Relaxed structures from a DFT study of Ag on Si's site in GeSi (F-43m)

They can include metastable forms and reference structures, such as a clean host or a free molecule. Learned potentials proposed many of the starting structures, and made any amorphous part.

A periodic cell (AgGe27Si26, charge -3), relaxed in r2SCAN:
54
Lattice="-8.3202 0 8.3202 0 8.3202 8.3202 -8.3202 8.3202 0" pbc="T T T"
Ge -8.301 8.312 0.011
Ge -5.535 2.764 2.771
Ge -8.322 5.559 2.772
Ge -11.07 8.3 2.782
Ge -0.121 2.824 2.895
Si -6.886 6.952 4.134
Si -4.159 4.183 4.161
Si -9.77 9.745 4.224
Ge -5.583 5.545 5.527
Ge -8.329 8.3 5.522
Ge -8.306 2.757 5.581
Ge -11.16 11.076 5.606
Si -9.694 6.911 6.943
Si -4.141 6.92 6.905
Si -6.935 9.691 6.917
Si -9.716 12.495 6.931
Si -6.871 4.137 6.958
Si -12.541 9.733 6.991
Ge -11.054 2.745 8.325
Ge -8.307 5.494 8.327
Ge -13.859 5.55 8.312
Ge -11.114 8.295 8.315
Ge -5.539 8.295 8.31
Ge -8.321 11.083 8.308
Ge -11.088 13.86 8.348
Ge -13.953 11.042 8.404
Si -12.495 6.946 9.749
Si -6.933 6.918 9.709
Si -9.718 9.7 9.698
Si -4.144 9.69 9.706
Si -12.507 12.459 9.651
Si -6.931 12.482 9.703
Si -9.694 15.262 9.655
Si -9.709 4.153 9.752
Ag -15.404 9.724 9.848
Ge -11.103 5.557 11.056
Ge -13.885 8.325 11.066
Ge -8.325 8.311 11.099
Ge -11.125 11.08 11.083
Ge -13.876 13.816 11.088
Si -12.504 9.646 12.447
Si -9.721 6.929 12.492
Si -6.923 9.7 12.489
Si -15.304 12.474 12.488
Si -9.693 12.453 12.471
Si -12.487 15.232 12.469
Ge -13.872 11.068 13.829
Ge -11.094 8.36 13.861
Ge -11.09 13.836 13.865
Ge -16.613 13.874 13.878
Ge -13.864 16.614 13.886
Si -9.674 9.643 15.274
Si -12.482 12.444 15.258
Si -15.295 15.263 15.263

A periodic cell (AgGe27Si26, charge -1), relaxed in r2SCAN:
54
Lattice="-8.3202 0 8.3202 0 8.3202 8.3202 -8.3202 8.3202 0" pbc="T T T"
Ge -2.788 5.532 2.763
Ge -5.554 8.306 2.782
Si -6.891 6.911 4.149
Si -9.646 9.694 4.105
Si -4.163 4.139 4.152
Ge -5.551 5.534 5.529
Ge -8.297 8.302 5.525
Ge -11.094 11.071 5.543
Ge -8.322 13.85 5.556
Si -6.955 4.184 6.91
Si -4.146 6.912 6.914
Si -9.723 6.953 6.919
Si -6.925 9.695 6.926
Si -9.705 12.454 6.936
Si -12.537 9.693 6.988
Ge -5.56 2.919 8.321
Ge -8.336 5.568 8.305
Ge -11.119 8.303 8.344
Ge -5.534 8.299 8.309
Ge 0 8.294 8.296
Ge -8.317 11.065 8.324
Ge -11.079 13.854 8.32
Ge -5.546 13.859 8.321
Si -9.713 4.172 9.691
Si -6.932 6.932 9.707
Ag -15.256 9.703 9.69
Si -9.716 9.695 9.715
Si -4.148 9.694 9.699
Si -12.466 12.501 9.728
Si -6.934 12.466 9.707
Si -9.692 15.231 9.662
Si -12.497 6.917 9.751
Ge -8.291 2.91 11.089
Ge -8.332 8.298 11.104
Ge -11.116 11.063 11.107
Ge -5.55 11.065 11.088
Ge -13.849 13.893 11.113
Ge -8.319 13.86 11.093
Ge -11.062 16.625 11.069
Si -9.726 6.911 12.492
Si -12.497 9.636 12.468
Si -6.94 9.694 12.486
Si -15.228 12.502 12.504
Si -9.705 12.458 12.477
Si -12.457 15.276 12.496
Ge -11.098 8.335 13.861
Ge -13.849 11.065 13.853
Ge -8.332 11.063 13.884
Ge -11.092 13.846 13.869
Ge -13.889 16.621 13.888
Si -9.693 9.631 15.258
Si -12.475 12.456 15.263
Si -15.294 15.22 15.256
Ge -11.063 11.058 16.629

A periodic cell (AgGe27Si26, charge -1, atomic moments summing to 1.1 μB), relaxed in r2SCAN:
54
Lattice="-8.3202 0 8.3202 0 8.3202 8.3202 -8.3202 8.3202 0" pbc="T T T"
Ge -5.545 2.778 2.772
Ge -0.056 2.82 2.822
Ge -8.308 5.575 2.773
Si -4.158 4.174 4.159
Si -6.889 6.955 4.153
Si -9.711 9.693 4.171
Ge -2.77 2.779 5.545
Ge -5.558 5.554 5.538
Ge -8.308 8.304 5.547
Ge -5.535 11.079 5.544
Si -6.922 4.158 6.92
Si -9.698 6.924 6.94
Si -4.154 6.93 6.927
Si -12.466 9.695 6.923
Si -6.932 9.709 6.935
Si -9.7 12.49 6.935
Ge -5.498 2.821 8.258
Ge -8.314 5.521 8.323
Ge -13.866 5.577 8.326
Ge -11.093 8.305 8.329
Ge -5.543 8.312 8.32
Ge -8.315 11.096 8.324
Ge -11.083 13.874 8.329
Si -9.715 4.157 9.714
Si -6.931 6.924 9.707
Si -12.488 6.957 9.747
Ag -15.253 9.708 9.702
Si -9.704 9.708 9.706
Si -4.158 9.709 9.708
Si -12.47 12.47 9.702
Si -6.93 12.499 9.706
Si -9.693 15.275 9.681
Ge -11.1 5.555 11.079
Ge -13.828 8.345 11.137
Ge -8.319 8.312 11.094
Ge -11.094 11.079 11.103
Ge -13.866 13.843 11.091
Ge -11.092 16.628 11.088
Si -9.71 6.931 12.484
Si -12.465 9.677 12.494
Si -6.929 9.709 12.477
Si -15.256 12.471 12.488
Si -9.694 12.486 12.469
Si -12.48 15.241 12.477
Ge -11.093 8.324 13.865
Ge -8.322 11.085 13.867
Ge -16.627 13.873 13.872
Ge -11.088 13.855 13.869
Ge -13.868 16.63 13.863
Si -9.724 9.69 15.23
Si -12.488 12.487 15.263
Si -15.278 15.276 15.259
Ge -8.371 8.345 16.581
Ge -11.088 11.084 16.633

A periodic cell (AgGe27Si26, charge +1), relaxed in r2SCAN:
54
Lattice="-8.3202 0 8.3202 0 8.3202 8.3202 -8.3202 8.3202 0" pbc="T T T"
Ge -5.547 2.78 2.772
Ge -8.286 5.599 2.773
Ge -2.775 5.561 2.785
Ge -0.084 2.839 2.864
Si -4.16 4.161 4.159
Si -6.891 6.969 4.171
Si -9.712 9.64 4.19
Ge -5.535 5.554 5.55
Ge -2.774 8.299 5.548
Ge -2.765 2.805 5.556
Ge -11.08 5.561 5.56
Ge -0.004 5.553 5.557
Ge -8.289 8.315 5.585
Ge -5.517 11.097 5.587
Si -6.949 4.148 6.919
Si -4.158 6.929 6.945
Si -12.452 9.64 6.927
Si -9.685 6.925 6.955
Si -6.913 9.716 6.96
Si -9.683 12.472 6.957
Ge -5.463 2.838 8.231
Ge -8.303 5.533 8.335
Ge -13.872 5.6 8.348
Ge -5.54 8.31 8.337
Ge -8.294 11.097 8.346
Ge -2.799 11.101 8.311
Ge -11.076 13.877 8.317
Ge -11.058 8.317 8.351
Si -9.716 4.147 9.69
Si -6.92 6.918 9.718
Si -12.478 6.975 9.742
Ag -15.261 9.639 9.702
Si -9.681 9.717 9.727
Si -4.165 9.716 9.709
Si -12.461 12.456 9.741
Si -6.922 12.509 9.718
Si -9.69 15.289 9.706
Ge -8.303 8.31 11.097
Ge -2.791 8.317 11.088
Ge -11.054 11.097 11.123
Ge -13.86 13.851 11.101
Ge -13.765 8.386 11.208
Si -9.695 6.932 12.481
Si -12.422 9.726 12.539
Si -6.93 9.715 12.473
Si -15.221 12.458 12.504
Si -9.684 12.53 12.472
Si -12.475 15.24 12.482
Ge -5.551 8.315 13.846
Ge -8.329 11.1 13.838
Si -9.767 9.74 15.192
Si -12.487 12.53 15.276
Si -15.261 15.284 15.26
Ge -8.44 8.375 16.507

A periodic cell (AgGe27Si26, charge +1, atomic moments summing to 1.1 μB), relaxed in r2SCAN:
54
Lattice="-8.3202 0 8.3202 0 8.3202 8.3202 -8.3202 8.3202 0" pbc="T T T"
Ge -0.054 2.897 2.844
Ge -2.781 5.559 2.785
Ge -5.486 8.265 2.839
Si -4.172 4.156 4.143
Si -6.954 6.924 4.16
Si -9.695 9.676 4.155
Ge -2.773 2.804 5.545
Ge -11.091 5.546 5.547
Ge -5.536 5.562 5.527
Ge -0.009 5.559 5.563
Ge -8.313 8.318 5.559
Ge -5.54 11.083 5.559
Si -6.955 4.183 6.904
Si -9.712 6.938 6.932
Si -4.159 6.939 6.927
Si -12.486 9.675 6.938
Si -6.928 9.705 6.941
Si -9.691 12.472 6.947
Ge -5.484 2.898 8.249
Ge -0.056 8.263 8.249
Ge -8.318 5.565 8.315
Ge -2.761 5.558 8.302
Ge -11.087 8.319 8.33
Ge -5.544 8.315 8.321
Ge -8.313 11.081 8.33
Ge -2.766 11.079 8.316
Ge -5.543 13.848 8.32
Si -9.72 4.179 9.682
Si -12.48 6.921 9.691
Si -6.93 6.936 9.708
Ag -15.254 9.721 9.702
Si -9.704 9.704 9.713
Si -4.157 9.705 9.7
Si -12.458 12.499 9.734
Si -6.932 12.474 9.707
Si -9.706 15.24 9.72
Ge -5.54 5.567 11.099
Ge -8.319 8.315 11.093
Ge -2.774 8.32 11.083
Ge -11.092 11.079 11.098
Ge -5.548 11.081 11.083
Ge -8.321 13.851 11.093
Si -9.705 6.937 12.484
Si -12.474 9.702 12.492
Si -6.934 9.705 12.472
Si -15.222 12.502 12.509
Si -9.713 12.476 12.483
Si -12.467 15.259 12.483
Ge -11.092 8.325 13.865
Ge -5.55 8.318 13.854
Ge -8.319 11.084 13.857
Si -9.709 9.7 15.238
Si -15.228 15.239 15.249
Si -12.466 12.475 15.253

A periodic cell (AgGe27Si26, charge -2, atomic moments summing to 0.6 μB), relaxed in r2SCAN:
54
Lattice="-8.3202 0 8.3202 0 8.3202 8.3202 -8.3202 8.3202 0" pbc="T T T"
Ge -8.324 5.553 2.778
Ge -11.068 8.306 2.766
Ge -5.561 8.317 2.769
Si -6.891 6.935 4.148
Si -9.688 9.726 4.146
Si -4.165 4.169 4.162
Ge -5.571 5.547 5.537
Ge -8.313 8.305 5.528
Ge -8.322 2.748 5.576
Ge -11.104 11.079 5.552
Ge -8.309 13.868 5.562
Si -6.918 4.165 6.932
Si -9.71 6.936 6.934
Si -4.148 6.926 6.916
Si -6.934 9.701 6.927
Si -9.713 12.484 6.935
Si -12.51 9.721 6.962
Ge -11.062 2.749 8.321
Ge -5.554 2.837 8.326
Ge -13.864 5.55 8.318
Ge -8.326 5.532 8.32
Ge -11.117 8.304 8.331
Ge -5.54 8.305 8.315
Ge -8.322 11.085 8.321
Ge -11.089 13.864 8.338
Ge -8.316 16.622 8.316
Si -9.715 4.17 9.73
Si -6.934 6.927 9.71
Ag -15.285 9.719 9.72
Si -9.717 9.702 9.708
Si -4.15 9.7 9.708
Si -12.479 12.486 9.695
Si -6.934 12.483 9.709
Si -9.697 15.248 9.663
Si -12.5 6.937 9.752
Ge -8.332 2.857 11.117
Ge -11.113 5.551 11.075
Ge -8.329 8.306 11.102
Ge -11.121 11.071 11.1
Ge -5.546 11.084 11.095
Ge -13.862 13.857 11.103
Si -9.726 6.926 12.495
Si -12.503 9.644 12.462
Si -6.933 9.7 12.49
Si -15.27 12.495 12.495
Si -9.7 12.455 12.479
Si -12.472 15.257 12.486
Ge -13.865 11.073 13.843
Ge -11.097 8.352 13.865
Ge -11.09 13.843 13.869
Ge -13.875 16.623 13.888
Si -9.687 9.641 15.273
Si -12.48 12.455 15.262
Si -15.296 15.248 15.263

A periodic cell (AgGe27Si26, atomic moments summing to 0.6 μB), relaxed in r2SCAN:
54
Lattice="-8.3202 0 8.3202 0 8.3202 8.3202 -8.3202 8.3202 0" pbc="T T T"
Ge -5.54 5.555 0.014
Ge -2.777 5.537 2.775
Ge -8.299 5.554 2.776
Ge -5.498 8.32 2.832
Si -9.677 9.66 4.146
Si -4.158 4.139 4.154
Si -6.885 6.924 4.161
Ge -5.537 5.533 5.538
Ge -8.291 8.294 5.549
Ge -2.77 8.31 5.547
Ge -11.086 11.09 5.549
Ge -5.524 11.066 5.553
Ge -8.316 13.858 5.559
Si -6.95 4.161 6.909
Si -9.706 6.929 6.932
Si -4.148 6.912 6.928
Si -6.92 9.693 6.939
Si -9.69 12.457 6.945
Si -12.493 9.659 6.954
Ge -5.509 2.875 8.263
Ge -8.32 5.543 8.316
Ge -11.091 8.297 8.345
Ge -5.535 8.295 8.319
Ge -8.303 11.071 8.332
Ge -2.769 11.07 8.307
Ge -11.073 13.859 8.319
Si -9.717 4.156 9.687
Si -12.482 6.929 9.749
Si -6.926 6.916 9.708
Ag -15.243 9.678 9.707
Si -9.699 9.694 9.715
Si -4.154 9.694 9.701
Si -12.46 12.468 9.731
Si -6.925 12.477 9.71
Si -9.686 15.248 9.692
Ge -8.359 2.872 11.135
Ge -8.318 8.294 11.097
Ge -11.086 11.064 11.111
Ge -5.545 11.072 11.087
Ge -13.853 13.863 11.101
Ge -11.084 16.622 11.078
Si -9.708 6.913 12.488
Si -12.461 9.664 12.498
Si -6.933 9.693 12.476
Si -15.223 12.473 12.5
Si -9.694 12.476 12.473
Si -12.465 15.246 12.487
Ge -8.326 11.069 13.861
Ge -11.085 13.849 13.869
Ge -13.876 16.618 13.865
Si -9.722 9.676 15.23
Si -12.48 12.478 15.263
Si -15.266 15.243 15.262
Ge -8.371 8.323 16.572

A periodic cell (AgGe64Si63, charge -1), relaxed in r2SCAN:
128
Lattice="-11.0936 0 11.0936 0 11.0936 11.0936 -11.0936 11.0936 0" pbc="T T T"
Ge -13.828 11.09 2.738
Ge -11.085 8.337 2.768
Ge -5.544 8.303 2.769
Ge -8.308 11.071 2.817
Si -4.149 4.154 4.149
Si -12.395 12.477 4.086
Si -6.932 6.919 4.159
Si -9.655 9.677 4.17
Ge -11.094 5.548 5.55
Ge -5.543 5.533 5.543
Ge -13.862 8.324 5.544
Ge -2.776 8.324 5.547
Ge -16.633 11.095 5.548
Ge -11.061 11.082 5.524
Ge -13.831 13.86 5.514
Ge -8.319 8.295 5.557
Si -6.94 4.156 6.936
Si -9.703 6.935 6.934
Si -4.161 6.925 6.931
Si -12.475 9.722 6.921
Si -6.931 9.703 6.926
Si -15.252 12.484 6.934
Si -9.7 12.484 6.923
Si -12.473 15.248 6.929
Ge -13.867 5.546 8.32
Ge -8.323 5.565 8.301
Ge -16.642 8.324 8.323
Ge -11.092 8.329 8.309
Ge -5.544 8.324 8.319
Ge -13.872 11.094 8.32
Ge -8.316 11.095 8.314
Ge -11.088 13.859 8.317
Ge -13.871 16.625 8.318
Ge -11.095 19.386 8.307
Ge -16.675 13.86 8.351
Si -9.728 4.204 9.676
Si -6.931 6.932 9.703
Si -12.493 6.961 9.696
Si -15.274 9.725 9.717
Si -9.703 9.71 9.702
Si -4.15 9.704 9.705
Si -12.482 12.482 9.705
Si -6.925 12.482 9.701
Si -15.262 15.245 9.713
Si -9.705 15.251 9.703
Si -12.481 18.009 9.704
Si -18.109 12.476 9.781
Ge -13.837 2.755 11.083
Ge -8.358 2.925 11.099
Ge -16.634 5.546 11.092
Ge -11.107 5.58 11.078
Ge -19.419 8.337 11.099
Ge -13.88 8.332 11.094
Ge -8.316 8.323 11.091
Ge -16.674 11.09 11.127
Ge -11.093 11.093 11.093
Ge -5.54 11.094 11.091
Ge -13.872 13.859 11.098
Ge -8.316 13.864 11.092
Ge -11.089 16.631 11.099
Ge -16.632 16.65 11.097
Ge -13.869 19.393 11.095
Si -12.469 20.782 12.426
Si -12.481 4.186 12.466
Si -15.252 6.935 12.483
Si -9.706 6.941 12.479
Si -18.038 9.693 12.534
Si -12.485 9.711 12.483
Si -6.927 9.71 12.479
Ag -20.802 12.455 12.476
Si -15.268 12.485 12.487
Si -9.705 12.481 12.481
Si -4.145 12.482 12.473
Si -18.022 15.284 12.497
Si -12.486 15.251 12.482
Si -6.927 15.251 12.48
Si -15.256 18.028 12.477
Si -9.706 18.03 12.48
Ge -11.046 2.924 13.863
Ge -13.873 5.558 13.858
Ge -8.303 5.586 13.884
Ge -11.095 8.322 13.869
Ge -13.875 11.094 13.87
Ge -8.317 11.093 13.869
Ge -16.665 13.853 13.88
Ge -11.095 13.864 13.87
Ge -5.54 13.858 13.862
Ge -13.871 16.642 13.869
Ge -8.324 16.631 13.862
Ge -16.62 19.429 13.868
Si -15.262 15.248 15.249
Si -12.473 18.034 15.246
Si -15.228 20.821 15.245
Si -12.483 6.932 15.256
Si -15.264 9.703 15.255
Si -9.707 9.709 15.258
Si -18.023 12.427 15.264
Si -12.487 12.482 15.259
Si -6.929 12.482 15.255
Si -20.775 15.302 15.286
Si -9.707 15.251 15.258
Si -18.009 18.059 15.267
Ge -11.096 11.094 16.643
Ge -19.396 13.856 16.628
Ge -13.877 13.866 16.648
Ge -8.324 13.858 16.644
Ge -16.638 16.641 16.642
Ge -16.63 11.102 16.652
Ge -22.183 16.659 16.659
Ge -19.41 19.425 16.655
Si -12.482 9.704 18.033
Si -15.253 12.459 18.025
Si -9.714 12.482 18.037
Si -18.025 15.249 18.027
Si -12.479 15.249 18.029
Si -20.8 18.028 18.026
Si -15.252 18.031 18.027
Si -18.029 20.818 18.042
Ge -13.879 11.102 19.4
Ge -16.625 13.864 19.408
Ge -11.108 13.853 19.427
Ge -19.41 16.642 19.413
Ge -19.446 22.177 19.438
Si -12.481 12.423 20.79
Si -15.241 15.245 20.808
Si -18.031 18.034 20.809
Si -20.851 20.766 20.788
Ge -11.104 11.065 22.142

A periodic cell (AgGe64Si63, charge +1), relaxed in r2SCAN:
128
Lattice="-11.0936 0 11.0936 0 11.0936 11.0936 -11.0936 11.0936 0" pbc="T T T"
Ge -5.558 5.56 0.001
Ge -0.065 2.812 2.838
Ge -2.78 5.536 2.775
Ge -8.323 5.553 2.771
Ge -5.543 8.32 2.778
Ge -11.072 8.362 2.761
Si -4.165 4.146 4.156
Si -6.934 6.935 4.16
Si -9.673 9.728 4.165
Si -12.486 12.429 4.17
Ge -5.55 5.544 5.543
Ge -11.092 5.56 5.536
Ge -13.865 8.324 5.546
Ge -2.775 8.304 5.542
Ge -11.096 16.63 5.55
Ge -2.777 2.78 5.554
Ge -8.316 8.315 5.558
Ge -11.076 11.082 5.566
Ge -5.507 11.082 5.588
Ge -8.299 13.86 5.577
Si -6.939 4.147 6.927
Si -9.709 6.928 6.935
Si -4.159 6.917 6.934
Si -12.478 9.698 6.941
Si -6.93 9.701 6.937
Si -15.253 12.446 6.935
Si -9.7 12.479 6.948
Si -12.473 15.239 6.94
Ge -5.542 2.781 8.315
Ge -8.319 5.539 8.312
Ge -16.642 8.324 8.322
Ge -11.091 8.311 8.324
Ge -5.551 8.304 8.32
Ge -0.009 8.319 8.312
Ge -13.857 11.089 8.332
Ge -8.316 11.084 8.328
Ge -2.821 11.081 8.271
Ge -11.086 13.863 8.332
Ge -5.548 13.864 8.323
Ge -13.864 16.635 8.323
Ge -8.322 16.654 8.335
Si -9.735 4.139 9.694
Si -12.483 6.929 9.705
Si -6.938 6.911 9.71
Si -15.25 9.699 9.711
Si -9.706 9.698 9.711
Si -4.166 9.701 9.7
Si -18.022 12.429 9.698
Si -12.474 12.481 9.714
Si -6.935 12.479 9.71
Si -15.248 15.239 9.714
Si -9.705 15.259 9.714
Si -12.478 18.026 9.708
Ge -8.27 2.812 11.017
Ge -11.095 5.544 11.091
Ge -13.865 8.313 11.097
Ge -8.318 8.308 11.091
Ge -2.775 8.324 11.084
Ge -19.428 8.362 11.113
Ge -16.627 11.085 11.111
Ge -11.091 11.086 11.096
Ge -5.551 11.084 11.09
Ge -13.857 13.863 11.102
Ge -8.32 13.867 11.096
Ge -2.802 13.861 11.073
Ge -16.64 16.627 11.091
Ge -11.09 16.646 11.098
Si -12.483 4.132 12.453
Si -15.253 6.929 12.478
Si -9.709 6.924 12.479
Si -18.033 9.736 12.512
Si -12.478 9.698 12.482
Si -6.936 9.698 12.477
Ag -20.804 12.37 12.478
Si -15.242 12.479 12.487
Si -9.707 12.477 12.48
Si -4.174 12.481 12.474
Si -18.034 15.218 12.509
Si -12.475 15.259 12.482
Si -6.938 15.26 12.479
Si -15.253 18.023 12.485
Si -9.707 18.039 12.48
Si -12.47 20.833 12.461
Ge -8.322 5.545 13.867
Ge -11.097 8.308 13.868
Ge -5.549 8.313 13.864
Ge -13.861 11.085 13.871
Ge -8.323 11.085 13.864
Ge -2.792 11.087 13.853
Ge -16.616 13.857 13.888
Ge -11.091 13.867 13.866
Ge -5.557 13.864 13.861
Ge -13.853 16.653 13.867
Ge -19.307 11.144 13.99
Si -12.478 6.911 15.249
Si -9.71 9.697 15.25
Si -6.94 12.478 15.246
Si -9.709 15.26 15.249
Si -12.467 18.056 15.242
Si -15.251 9.702 15.256
Si -17.951 12.481 15.333
Si -12.478 12.479 15.251
Si -20.772 15.224 15.257
Si -15.239 15.268 15.256
Si -18.026 18.022 15.254
Si -15.259 20.791 15.252
Ge -8.323 8.311 16.636
Ge -11.098 11.084 16.634
Ge -5.554 11.09 16.631
Ge -13.866 13.865 16.638
Ge -8.325 13.864 16.628
Ge -16.639 16.64 16.642
Si -12.487 9.701 18.019
Si -15.257 12.485 18.024
Si -9.714 12.48 18.011
Si -18.023 15.269 18.046
Si -12.487 15.27 18.007
Si -20.797 18.021 18.026
Si -15.255 18.031 18.026
Si -18.028 20.79 18.018
Ge -8.334 11.084 19.391
Ge -11.115 13.863 19.38
Ge -13.871 16.642 19.41
Si -12.565 12.491 20.712
Si -15.27 15.269 20.795
Si -18.039 18.056 20.814
Si -20.822 20.825 20.8
Ge -11.217 11.145 22.049

A periodic cell (AgGe64Si63, charge -2, atomic moments summing to 0.6 μB), relaxed in r2SCAN:
128
Lattice="-11.0936 0 11.0936 0 11.0936 11.0936 -11.0936 11.0936 0" pbc="T T T"
Ge -11.09 8.342 2.771
Ge -5.543 8.307 2.762
Ge -13.833 11.089 2.757
Ge -8.308 11.074 2.794
Si -12.446 12.506 4.128
Si -4.158 4.16 4.158
Si -6.936 6.934 4.159
Si -9.659 9.696 4.161
Ge -5.551 5.542 5.545
Ge -11.079 11.088 5.518
Ge -13.859 13.857 5.539
Ge -11.095 5.546 5.555
Ge -8.333 8.305 5.554
Ge -16.636 11.089 5.551
Si -6.939 4.16 6.938
Si -9.699 6.934 6.936
Si -4.163 6.935 6.933
Si -12.473 9.717 6.921
Si -6.935 9.706 6.923
Si -15.255 12.484 6.936
Si -9.706 12.48 6.917
Si -12.478 15.252 6.933
Ge -13.863 5.54 8.325
Ge -8.334 5.555 8.309
Ge -11.095 8.319 8.313
Ge -5.55 8.326 8.323
Ge -13.871 11.088 8.318
Ge -8.322 11.094 8.314
Ge -16.652 13.856 8.332
Ge -11.09 13.858 8.317
Ge -13.868 16.634 8.322
Ge -11.086 19.397 8.314
Ge -11.096 2.758 8.352
Ge -19.429 11.086 8.35
Si -9.691 4.176 9.701
Si -12.48 6.939 9.71
Si -6.934 6.929 9.704
Si -15.268 9.717 9.716
Si -9.706 9.705 9.704
Si -4.152 9.707 9.706
Si -18.063 12.502 9.742
Si -12.484 12.48 9.705
Si -6.928 12.479 9.702
Si -15.258 15.251 9.711
Si -9.708 15.254 9.703
Si -12.482 18.024 9.707
Ge -13.833 2.757 11.094
Ge -8.324 2.85 11.097
Ge -16.633 5.546 11.092
Ge -11.098 5.542 11.091
Ge -19.417 8.342 11.098
Ge -13.877 8.319 11.094
Ge -8.322 8.315 11.095
Ge -16.672 11.087 11.111
Ge -11.095 11.091 11.094
Ge -5.541 11.094 11.097
Ge -0.014 11.066 11.07
Ge -13.872 13.858 11.099
Ge -8.318 13.864 11.092
Ge -16.63 16.648 11.102
Ge -11.09 16.639 11.098
Ge -13.874 19.398 11.104
Si -12.478 20.789 12.43
Si -12.487 4.177 12.501
Si -15.255 6.935 12.49
Si -9.707 6.925 12.482
Si -18.032 9.699 12.532
Si -12.485 9.705 12.482
Si -6.929 9.704 12.48
Ag -20.815 12.468 12.486
Si -15.272 12.48 12.483
Si -9.707 12.48 12.481
Si -4.143 12.48 12.48
Si -18.02 15.271 12.466
Si -12.485 15.254 12.48
Si -6.929 15.253 12.481
Si -15.257 18.027 12.474
Si -9.707 18.039 12.481
Ge -11.09 2.862 13.878
Ge -13.881 5.557 13.857
Ge -11.094 8.315 13.867
Ge -13.875 11.094 13.866
Ge -8.319 11.09 13.869
Ge -16.67 13.855 13.872
Ge -11.096 13.864 13.87
Ge -5.542 13.859 13.864
Ge -19.409 16.637 13.874
Ge -13.873 16.64 13.87
Ge -8.325 16.637 13.863
Ge -16.63 19.413 13.871
Si -15.262 15.241 15.247
Si -12.471 18.031 15.246
Si -15.238 20.812 15.246
Si -12.485 6.93 15.256
Si -15.265 9.707 15.254
Si -9.709 9.704 15.259
Si -18.031 12.427 15.253
Si -12.487 12.479 15.26
Si -6.931 12.48 15.257
Si -20.816 15.278 15.27
Si -9.707 15.253 15.258
Si -18.026 18.033 15.256
Ge -13.866 8.327 16.639
Ge -16.635 11.107 16.647
Ge -11.092 11.094 16.647
Ge -19.41 13.855 16.614
Ge -8.325 13.858 16.646
Ge -16.641 16.635 16.641
Ge -13.865 19.411 16.639
Ge -13.876 13.863 16.652
Ge -22.18 16.652 16.656
Ge -19.412 19.412 16.651
Si -12.482 9.707 18.037
Si -15.256 12.457 18.027
Si -9.709 12.48 18.045
Si -18.033 15.241 18.02
Si -12.471 15.24 18.039
Si -20.81 18.028 18.027
Si -15.252 18.023 18.029
Si -18.034 20.811 18.04
Ge -13.876 11.108 19.406
Ge -16.629 13.864 19.408
Ge -19.412 16.641 19.408
Ge -16.643 19.411 19.416
Si -12.477 12.423 20.804
Si -15.241 15.239 20.812
Si -18.035 18.032 20.81
Si -20.849 20.784 20.797
